Relaxed structures: Ge3Sb2SeTe5

In Ge3Sb2SeTe5, one Ge atom in 9 (site 2 of 3) was replaced by Al, Sn or Bi. All runs used one cell of 33 atoms, in which the atoms and the lattice relaxed.

Ge3Sb2SeTe5 (P1), relaxed in r2SCAN+rVV10:
33
Lattice="6.236 3.5994 0.0053 6.2341 -3.5961 0.0019 -2.0909 -1.2098 -21.1358" pbc="T T T"
Te 4.145 -2.406 -18.379
Te 2.067 1.191 -18.379
Te 6.224 1.192 -18.376
Ge -0.012 -0.01 -16.969
Ge 4.145 -0.008 -16.967
Ge 8.301 -0.007 -16.964
Te 2.07 -1.206 -14.712
Te 6.227 -1.204 -14.71
Te 4.149 2.393 -14.709
Ge 4.147 -2.404 -13.275
Ge 2.07 1.193 -13.275
Ge 6.227 1.194 -13.273
Te -0.007 -0.006 -11.12
Te 4.149 -0.005 -11.118
Te 8.306 -0.004 -11.116
Sb 2.071 -1.204 -9.336
Sb 6.228 -1.203 -9.334
Sb 4.15 2.394 -9.334
Te 4.15 -2.403 -7.302
Te 2.072 1.194 -7.301
Te 6.229 1.196 -7.299
Sb 6.232 -3.597 -5.246
Sb 4.154 0 -5.245
Sb 8.311 0.001 -5.243
Te 2.078 -1.198 -3.479
Te 6.235 -1.197 -3.477
Te 4.158 2.4 -3.476
Ge 4.158 -2.396 -1.312
Ge 2.081 1.201 -1.311
Ge 6.238 1.202 -1.309
Se 0.001 0.001 -0.155
Se 4.158 0.002 -0.152
Se 8.315 0.003 -0.15

Ge3Sb2SeTe5 (P1), relaxed in rVV10:
33
Lattice="6.3794 3.683 -0.0047 6.3864 -3.6952 -0.0024 -2.1146 -1.2209 -21.4984" pbc="T T T"
Te 4.267 -2.458 -18.82
Te 2.136 1.233 -18.82
Te 6.391 1.229 -18.822
Ge 0.01 0.005 -17.387
Ge 4.265 0.001 -17.389
Ge 8.52 -0.003 -17.392
Te 2.138 -1.227 -15.014
Te 6.394 -1.231 -15.017
Te 4.262 2.46 -15.016
Ge 4.267 -2.459 -13.557
Ge 2.136 1.232 -13.557
Ge 6.391 1.228 -13.559
Te 0.007 0.004 -11.263
Te 4.262 0 -11.266
Te 8.517 -0.004 -11.268
Sb 2.135 -1.228 -9.472
Sb 6.39 -1.232 -9.474
Sb 4.259 2.459 -9.474
Te 4.263 -2.461 -7.412
Te 2.131 1.231 -7.412
Te 6.387 1.226 -7.415
Sb 0.002 0.001 -5.31
Sb 4.257 -0.003 -5.312
Sb 8.512 -0.007 -5.315
Te 2.13 -1.231 -3.53
Te 6.385 -1.235 -3.532
Te 4.254 2.456 -3.532
Ge 4.257 -2.464 -1.24
Ge 2.125 1.227 -1.24
Ge 6.381 1.223 -1.243
Se 0 0 -0.053
Se 4.255 -0.004 -0.056
Se 8.511 -0.008 -0.058

Al substituting for Ge (site 2 of 3) in Ge3Sb2SeTe5 (P1), 1 in 9, relaxed in r2SCAN+rVV10:
33
Lattice="6.2166 3.5895 -0.0001 6.216 -3.5884 0.0005 -2.0729 -1.195 -21.1018" pbc="T T T"
Te 4.167 -2.404 -18.258
Te 2.054 1.186 -18.263
Te 6.218 1.223 -18.258
Al 0.005 0.003 -16.92
Ge 4.146 0.002 -16.875
Ge 8.291 0.002 -16.875
Te 6.215 -1.275 -14.74
Te 2.002 -1.156 -14.741
Te 4.209 2.431 -14.738
Ge 4.136 -2.388 -13.267
Ge 2.079 1.201 -13.266
Ge 6.216 1.189 -13.267
Te -0.003 0 -11.192
Te 4.142 0 -11.142
Te 8.286 0.001 -11.142
Sb 2.064 -1.192 -9.351
Sb 6.215 -1.204 -9.351
Sb 4.15 2.398 -9.352
Te 4.138 -2.389 -7.31
Te 2.077 1.2 -7.31
Te 6.215 1.191 -7.311
Sb 4.143 0.001 -5.259
Sb 8.287 0.001 -5.259
Sb 0 0.001 -5.236
Te 2.074 -1.196 -3.473
Te 6.217 -1.193 -3.472
Te 4.142 2.393 -3.473
Ge 4.143 -2.391 -1.301
Ge 8.288 -2.391 -1.295
Ge 6.216 1.197 -1.301
Se 6.212 -3.59 -0.141
Se 4.149 -0.001 -0.138
Se 8.288 0.007 -0.138

Al substituting for Ge (site 2 of 3) in Ge3Sb2SeTe5 (P1), 1 in 9, relaxed in rVV10:
33
Lattice="6.3884 3.6883 -0.0009 6.3905 -3.6919 -0.0006 -2.1269 -1.2285 -21.4092" pbc="T T T"
Te 4.268 -2.464 -18.652
Te 2.128 1.228 -18.654
Te 6.391 1.234 -18.653
Al 0.003 0 -17.467
Ge 4.262 -0.001 -17.208
Ge 8.522 -0.002 -17.209
Te 6.392 -1.291 -14.974
Te 2.079 -1.199 -14.975
Te 4.313 2.49 -14.976
Ge 4.249 -2.454 -13.497
Ge 2.144 1.238 -13.495
Ge 6.39 1.215 -13.497
Te 0.001 0.001 -11.269
Te 4.262 -0.001 -11.245
Te 8.521 -0.001 -11.244
Sb 2.128 -1.227 -9.447
Sb 6.391 -1.235 -9.448
Sb 4.263 2.461 -9.45
Te 4.258 -2.46 -7.398
Te 2.133 1.232 -7.393
Te 6.389 1.225 -7.398
Sb 0.001 0 -5.293
Sb 4.26 -0.001 -5.303
Sb 8.52 -0.003 -5.303
Te 2.13 -1.227 -3.525
Te 6.393 -1.234 -3.526
Te 4.255 2.456 -3.527
Ge 4.259 -2.46 -1.233
Ge 2.131 1.23 -1.217
Ge 6.39 1.226 -1.234
Se 4.271 -0.008 -0.051
Se 8.519 0.011 -0.051
Se 6.377 3.681 -0.054

Sn substituting for Ge (site 2 of 3) in Ge3Sb2SeTe5 (P1), 1 in 9, relaxed in r2SCAN+rVV10:
33
Lattice="6.2582 3.6132 -0.002 6.2605 -3.6172 -0.001 -2.0812 -1.2016 -21.2044" pbc="T T T"
Te 4.077 -2.352 -18.499
Te 6.262 1.089 -18.5
Te 2.189 1.264 -18.499
Sn 0.003 0.002 -16.986
Ge 4.176 0.001 -17.044
Ge 8.349 -0.001 -17.045
Te 2.101 -1.211 -14.686
Te 6.263 -1.192 -14.687
Te 4.164 2.404 -14.687
Ge 4.189 -2.417 -13.252
Ge 2.077 1.199 -13.252
Ge 6.262 1.219 -13.253
Te 0.002 0.001 -11.127
Te 4.174 -0.001 -11.12
Te 8.347 -0.002 -11.121
Sb 2.089 -1.204 -9.343
Sb 6.262 -1.206 -9.344
Sb 4.174 2.41 -9.344
Te 4.175 -2.41 -7.326
Te 2.089 1.206 -7.327
Te 6.261 1.203 -7.327
Sb 0 0 -5.282
Sb 4.175 -0.001 -5.286
Sb 8.347 -0.001 -5.287
Te 2.089 -1.205 -3.527
Te 6.262 -1.206 -3.528
Te 4.175 2.41 -3.529
Ge 4.175 -2.411 -1.358
Ge 2.086 1.204 -1.372
Ge 6.26 1.204 -1.358
Se 0.014 0.008 -0.212
Se 4.162 0.006 -0.216
Se 8.347 -0.016 -0.217

Sn substituting for Ge (site 2 of 3) in Ge3Sb2SeTe5 (P1), 1 in 9, relaxed in rVV10:
33
Lattice="6.4098 3.7008 -0.0029 6.4153 -3.7103 -0.0014 -2.1295 -1.2291 -21.5334" pbc="T T T"
Te 4.186 -2.414 -18.905
Te 6.418 1.123 -18.906
Te 2.239 1.293 -18.905
Sn 0.005 0.003 -17.372
Ge 4.28 0 -17.431
Ge 8.556 -0.003 -17.432
Te 2.158 -1.241 -14.967
Te 6.419 -1.221 -14.969
Te 4.265 2.463 -14.969
Ge 4.294 -2.477 -13.515
Ge 2.13 1.23 -13.515
Ge 6.417 1.247 -13.516
Te 0.004 0.002 -11.255
Te 4.278 -0.001 -11.252
Te 8.553 -0.005 -11.254
Sb 2.142 -1.234 -9.466
Sb 6.417 -1.238 -9.467
Sb 4.276 2.469 -9.467
Te 4.279 -2.472 -7.416
Te 2.14 1.235 -7.418
Te 6.414 1.231 -7.418
Sb 0 0 -5.331
Sb 4.277 -0.003 -5.336
Sb 8.551 -0.004 -5.338
Te 2.14 -1.236 -3.568
Te 6.415 -1.239 -3.568
Te 4.275 2.468 -3.569
Ge 4.277 -2.474 -1.279
Ge 2.136 1.233 -1.288
Ge 6.411 1.231 -1.28
Se 0.01 0.006 -0.104
Se 4.265 0.003 -0.107
Se 8.55 -0.018 -0.108

Bi substituting for Ge (site 2 of 3) in Ge3Sb2SeTe5 (P1), 1 in 9, relaxed in r2SCAN+rVV10:
33
Lattice="6.3078 3.6418 -0.0014 6.3092 -3.6441 -0.0007 -2.0988 -1.212 -20.971" pbc="T T T"
Te 4.064 -2.346 -18.323
Te 6.31 1.048 -18.324
Te 2.249 1.298 -18.326
Bi 0.002 0.001 -16.848
Ge 4.207 0 -16.814
Ge 8.413 -0.002 -16.815
Te 2.118 -1.22 -14.502
Te 6.311 -1.2 -14.503
Te 4.196 2.422 -14.505
Ge 4.238 -2.446 -13.065
Ge 2.075 1.198 -13.065
Ge 6.31 1.249 -13.066
Te 0.003 0.001 -11.018
Te 4.209 0 -11.004
Te 8.414 0 -11.004
Sb 2.11 -1.217 -9.227
Sb 6.311 -1.208 -9.228
Sb 4.2 2.425 -9.228
Te 4.208 -2.429 -7.262
Te 2.104 1.214 -7.263
Te 6.31 1.215 -7.263
Sb 0.001 0 -5.229
Sb 4.209 0 -5.225
Sb 8.413 0.001 -5.226
Te 2.105 -1.217 -3.494
Te 6.308 -1.213 -3.495
Te 4.206 2.428 -3.495
Ge 4.206 -2.428 -1.353
Ge 2.105 1.216 -1.364
Ge 6.309 1.213 -1.354
Se 0.014 0.008 -0.231
Se 4.193 0.007 -0.228
Se 8.412 -0.017 -0.228

Bi substituting for Ge (site 2 of 3) in Ge3Sb2SeTe5 (P1), 1 in 9, relaxed in rVV10:
33
Lattice="6.4684 3.7347 0.0012 6.4648 -3.7283 0.0008 -2.159 -1.2464 -21.25" pbc="T T T"
Te 4.178 -2.414 -18.682
Te 6.463 1.098 -18.682
Te 2.28 1.317 -18.682
Bi -0.004 -0.002 -17.178
Ge 4.307 0 -17.154
Ge 8.619 0.002 -17.153
Te 2.163 -1.25 -14.761
Te 6.463 -1.23 -14.76
Te 4.299 2.483 -14.761
Ge 4.331 -2.5 -13.306
Ge 2.13 1.23 -13.306
Ge 6.465 1.273 -13.306
Te 0 0 -11.13
Te 4.31 0.002 -11.118
Te 8.621 0.004 -11.118
Sb 2.158 -1.246 -9.335
Sb 6.464 -1.237 -9.334
Sb 4.306 2.486 -9.334
Te 4.309 -2.486 -7.333
Te 2.155 1.245 -7.335
Te 6.467 1.247 -7.333
Sb 0 0 -5.261
Sb 4.313 0.002 -5.261
Sb 8.622 0.006 -5.26
Te 2.155 -1.245 -3.519
Te 6.464 -1.24 -3.518
Te 4.312 2.49 -3.518
Ge 4.311 -2.485 -1.263
Ge 2.159 1.246 -1.257
Ge 6.468 1.247 -1.262
Se 0.007 0.004 -0.105
Se 4.305 0.007 -0.102
Se 8.623 -0.003 -0.101
